Relaxed structures: LaRu4Sb12

A uniaxial stress strained LaRu4Sb12 along [001]. Positive strain is tensile. Indices refer to the conventional cell of the ordered crystal (Im-3). The atoms and the rest of the lattice relaxed, so that the only stress is the imposed one.

LaRu4Sb12 (Im-3), relaxed in r2SCAN (VASP):
{"group": "Im-3", "cell": {"a": 9.335}, "sites": [["La", "2a", 0, 0, 0], ["Ru", "8c", 0.25, 0.25, 0.25], ["Sb", "24g", 0, 0.1584, 0.3411]]}

LaRu4Sb12 (Im-3), -0.75% uniaxial strain along [001], relaxed in r2SCAN (VASP):
{"group": "Immm", "cell": {"a": 9.266, "b": 9.349, "c": 9.35}, "sites": [["La", "2a", 0, 0, 0], ["Ru", "8k", 0.25, 0.25, 0.25], ["Sb", "8l", 0, 0.1579, 0.3416], ["Sb", "8m", 0.1593, 0.5, 0.3416], ["Sb", "8n", 0.1588, 0.3414, 0]]}

LaRu4Sb12 (Im-3), -0.75% uniaxial strain along [001], relaxed in PBEsol (VASP):
{"group": "Immm", "cell": {"a": 9.197, "b": 9.281, "c": 9.281}, "sites": [["La", "2a", 0, 0, 0], ["Ru", "8k", 0.25, 0.25, 0.25], ["Sb", "8l", 0, 0.1583, 0.341], ["Sb", "8m", 0.16, 0.5, 0.3411], ["Sb", "8n", 0.1594, 0.3407, 0]]}

LaRu4Sb12 (Im-3), +0.75% uniaxial strain along [001], relaxed in r2SCAN (VASP):
{"group": "Immm", "cell": {"a": 9.321, "b": 9.322, "c": 9.406}, "sites": [["La", "2a", 0, 0, 0], ["Ru", "8k", 0.25, 0.25, 0.25], ["Sb", "8l", 0, 0.1584, 0.3416], ["Sb", "8m", 0.1591, 0.5, 0.342], ["Sb", "8n", 0.1589, 0.3407, 0]]}

LaRu4Sb12 (Im-3), +0.75% uniaxial strain along [001], relaxed in PBEsol (VASP):
{"group": "Immm", "cell": {"a": 9.252, "b": 9.252, "c": 9.336}, "sites": [["La", "2a", 0, 0, 0], ["Ru", "8k", 0.25, 0.25, 0.25], ["Sb", "8l", 0, 0.1589, 0.341], ["Sb", "8m", 0.1598, 0.5, 0.3415], ["Sb", "8n", 0.1595, 0.34, 0]]}

LaRu4Sb12 (Im-3), +1.5% uniaxial strain along [001], relaxed in r2SCAN (VASP):
{"group": "Immm", "cell": {"a": 9.308, "b": 9.309, "c": 9.476}, "sites": [["La", "2a", 0, 0, 0], ["Ru", "8k", 0.25, 0.25, 0.25], ["Sb", "8l", 0, 0.1585, 0.342], ["Sb", "8m", 0.1594, 0.5, 0.3424], ["Sb", "8n", 0.1593, 0.3403, 0]]}

LaRu4Sb12 (Im-3), +1.5% uniaxial strain along [001], relaxed in PBEsol (VASP):
{"group": "Immm", "cell": {"a": 9.238, "b": 9.24, "c": 9.405}, "sites": [["La", "2a", 0, 0, 0], ["Ru", "8k", 0.25, 0.25, 0.25], ["Sb", "8l", 0, 0.1589, 0.3414], ["Sb", "8m", 0.16, 0.5, 0.342], ["Sb", "8n", 0.16, 0.3395, 0]]}

LaRu4Sb12 (Im-3), +1.5% uniaxial strain along [001], other dimensions held, relaxed in r2SCAN (VASP):
{"group": "Immm", "cell": {"a": 9.336, "b": 9.336, "c": 9.476}, "sites": [["La", "2a", 0, 0, 0], ["Ru", "8k", 0.25, 0.25, 0.25], ["Sb", "8l", 0, 0.1585, 0.3417], ["Sb", "8m", 0.1594, 0.5, 0.3422], ["Sb", "8n", 0.1592, 0.3403, 0]]}

LaRu4Sb12 (Im-3), +1.5% uniaxial strain along [001], other dimensions held, relaxed in PBEsol (VASP):
{"group": "Immm", "cell": {"a": 9.266, "b": 9.266, "c": 9.405}, "sites": [["La", "2a", 0, 0, 0], ["Ru", "8k", 0.25, 0.25, 0.25], ["Sb", "8l", 0, 0.159, 0.3411], ["Sb", "8m", 0.1601, 0.5, 0.3417], ["Sb", "8n", 0.1599, 0.3395, 0]]}
